Relaxed structures: WMoS2Se2

Sheets with different numbers of (001) layers were taken from layered WMoS2Se2, stacked as in the bulk. Indices refer to the conventional cell of the ordered crystal (Pm). Each sheet stands free in vacuum, and its atoms and in-plane lattice relaxed.

A sheet of WMoS2Se2 (Pm), 1 layer, relaxed in r2SCAN+D3(BJ) (VASP):
6
Lattice="3.2375 0 0 0 5.596 0 0 0 16.4487" pbc="T T F"
Se 1.619 0.982 6.513
S 0 3.783 6.72
Mo 0 1.908 8.225
W 1.619 4.718 8.23
S 1.619 0.978 9.738
Se 0 3.779 9.939

A sheet of WMoS2Se2 (Pm), 1 layer, relaxed in PBE+D3(BJ) (VASP):
6
Lattice="3.2202 0 0 0 5.5648 0 0 0 16.4487" pbc="T T F"
Se 1.61 0.979 6.496
S 0 3.759 6.704
Mo 0 1.899 8.226
W 1.61 4.691 8.229
S 1.61 0.975 9.751
Se 0 3.756 9.958

A sheet of WMoS2Se2 (Pm), 3 layers, relaxed in r2SCAN+D3(BJ) (VASP):
18
Lattice="3.2345 0 0 0 5.5947 0 0 0 28.9637" pbc="T T F"
Se 1.617 0.981 6.346
S 0 3.781 6.552
Mo 0 1.906 8.057
W 1.617 4.718 8.063
S 1.617 0.978 9.575
Se 0 3.775 9.767
Se 1.617 4.812 12.821
S 0 1.998 12.954
W 1.617 1.102 14.501
Mo 0 3.846 14.496
S 0 2.005 16.041
Se 1.617 4.804 16.178
Se 1.617 1.183 19.197
S 0 3.978 19.399
Mo 0 2.106 20.908
W 1.617 4.915 20.91
S 1.617 1.174 22.42
Se 0 3.977 22.619

A sheet of WMoS2Se2 (Pm), 3 layers, relaxed in PBE+D3(BJ) (VASP):
18
Lattice="3.2164 0 0 0 5.5618 0 0 0 28.9637" pbc="T T F"
Se 1.608 0.972 6.469
S 0 3.749 6.677
Mo 0 1.888 8.2
W 1.608 4.683 8.203
S 1.608 0.968 9.73
Se 0 3.743 9.926
Se 1.608 4.786 12.802
S 0 1.991 12.939
W 1.608 1.099 14.5
Mo 0 3.827 14.494
S 0 2 16.053
Se 1.608 4.775 16.194
Se 1.608 1.183 19.04
S 0 3.954 19.243
Mo 0 2.097 20.77
W 1.608 4.889 20.768
S 1.608 1.172 22.295
Se 0 3.955 22.498
